Relaxed structures: Rh3In4

Films of Rh3In4 with (0001) faces were cut to different thicknesses. Each has the bulk's composition, and bare surfaces. The in-plane lattice was held at the bulk's, and all atoms relaxed.

Rh3In4 (R-3m), relaxed in r2SCAN+SOC:
{"group": "R-3m", "cell": {"a": 4.505, "c": 21.86}, "sites": [["In", "6c", 0, 0, 0.1286], ["In", "6c", 0, 0, 0.3796], ["Rh", "3a", 0, 0, 0], ["Rh", "6c", 0, 0, 0.2535]]}

The (0001) surface of Rh3In4 (R-3m), 7.2 Å film, relaxed in r2SCAN:
7
Lattice="4.5054 0 0 -2.2527 3.9018 0 0 0 18.5968" pbc="T T F"
In 2.253 1.301 6.523
Rh 0 0 7.568
In 0 2.601 8.281
Rh 2.253 1.301 9.298
In 0 0 10.316
Rh 0 2.601 11.029
In 2.253 1.301 12.074

The (0001) surface of Rh3In4 (R-3m), 7.2 Å film, relaxed in PBEsol:
7
Lattice="4.484 0 0 -2.242 3.8833 0 0 0 18.5968" pbc="T T F"
In 2.242 1.294 6.532
Rh 0 0 7.579
In 0 2.589 8.282
Rh 2.242 1.294 9.298
In 0 0 10.315
Rh 0 2.589 11.017
In 2.242 1.294 12.065

The (0001) surface of Rh3In4 (R-3m), 7.2 Å film, relaxed in r2SCAN+SOC:
7
Lattice="4.5051 0 0 -2.2525 3.9015 0 0 0 18.5968" pbc="T T F"
In 2.253 1.301 6.524
Rh 0 0 7.57
In 0 2.601 8.279
Rh 2.253 1.301 9.298
In 0 0 10.317
Rh 0 2.601 11.027
In 2.253 1.301 12.073

The (0001) surface of Rh3In4 (R-3m), 14.5 Å film, relaxed in r2SCAN:
14
Lattice="4.5054 0 0 -2.2527 3.9018 0 0 0 25.84" pbc="T T F"
In 2.253 1.301 6.511
Rh 0 0 7.545
In 0 2.601 8.246
Rh 2.253 1.301 9.313
In 0 0 10.286
Rh 0 2.601 10.999
In 2.253 1.301 12.11
In 0 2.601 13.73
Rh 2.253 1.301 14.841
In 0 0 15.554
Rh 0 2.601 16.527
In 2.253 1.301 17.594
Rh 0 0 18.295
In 0 2.601 19.329

The (0001) surface of Rh3In4 (R-3m), 14.5 Å film, relaxed in PBEsol:
14
Lattice="4.484 0 0 -2.242 3.8833 0 0 0 25.84" pbc="T T F"
In 2.242 1.294 6.542
Rh 0 0 7.579
In 0 2.589 8.267
Rh 2.242 1.294 9.336
In 0 0 10.308
Rh 0 2.589 11.004
In 2.242 1.294 12.118
In 0 2.589 13.722
Rh 2.242 1.294 14.836
In 0 0 15.532
Rh 0 2.589 16.504
In 2.242 1.294 17.573
Rh 0 0 18.261
In 0 2.589 19.298

The (0001) surface of Rh3In4 (R-3m), 14.5 Å film, relaxed in r2SCAN+SOC:
14
Lattice="4.5051 0 0 -2.2525 3.9015 0 0 0 25.84" pbc="T T F"
In 2.253 1.301 6.512
Rh 0 0 7.546
In 0 2.601 8.245
Rh 2.253 1.301 9.314
In 0 0 10.287
Rh 0 2.601 10.999
In 2.253 1.301 12.11
In 0 2.601 13.729
Rh 2.253 1.301 14.841
In 0 0 15.553
Rh 0 2.601 16.526
In 2.253 1.301 17.595
Rh 0 0 18.294
In 0 2.601 19.328

The (0001) surface of Rh3In4 (R-3m), 21.7 Å film, relaxed in r2SCAN:
21
Lattice="4.5054 0 0 -2.2527 3.9018 0 0 0 33.0831" pbc="T T F"
In 2.253 1.301 6.473
Rh 0 0 7.511
In 0 2.601 8.221
Rh 2.253 1.301 9.28
In 0 0 10.254
Rh 0 2.601 10.97
In 2.253 1.301 12.081
In 0 2.601 13.717
Rh 2.253 1.301 14.797
In 0 0 15.527
Rh 0 2.601 16.542
In 2.253 1.301 17.556
Rh 0 0 18.286
In 0 2.601 19.366
In 0 0 21.002
Rh 0 2.601 22.113
In 2.253 1.301 22.829
Rh 0 0 23.803
In 0 2.601 24.862
Rh 2.253 1.301 25.573
In 0 0 26.61

The (0001) surface of Rh3In4 (R-3m), 21.7 Å film, relaxed in PBEsol:
21
Lattice="4.484 0 0 -2.242 3.8833 0 0 0 33.0831" pbc="T T F"
In 2.242 1.294 6.526
Rh 0 0 7.567
In 0 2.589 8.265
Rh 2.242 1.294 9.326
In 0 0 10.298
Rh 0 2.589 10.998
In 2.242 1.294 12.11
In 0 2.589 13.732
Rh 2.242 1.294 14.816
In 0 0 15.525
Rh 0 2.589 16.542
In 2.242 1.294 17.558
Rh 0 0 18.267
In 0 2.589 19.351
In 0 0 20.973
Rh 0 2.589 22.085
In 2.242 1.294 22.785
Rh 0 0 23.757
In 0 2.589 24.818
Rh 2.242 1.294 25.516
In 0 0 26.557

The (0001) surface of Rh3In4 (R-3m), 21.7 Å film, relaxed in r2SCAN+SOC:
21
Lattice="4.5051 0 0 -2.2525 3.9015 0 0 0 33.0831" pbc="T T F"
In 2.253 1.301 6.475
Rh 0 0 7.512
In 0 2.601 8.221
Rh 2.253 1.301 9.281
In 0 0 10.255
Rh 0 2.601 10.971
In 2.253 1.301 12.081
In 0 2.601 13.718
Rh 2.253 1.301 14.798
In 0 0 15.526
Rh 0 2.601 16.542
In 2.253 1.301 17.557
Rh 0 0 18.285
In 0 2.601 19.366
In 0 0 21.002
Rh 0 2.601 22.112
In 2.253 1.301 22.828
Rh 0 0 23.802
In 0 2.601 24.862
Rh 2.253 1.301 25.571
In 0 0 26.609
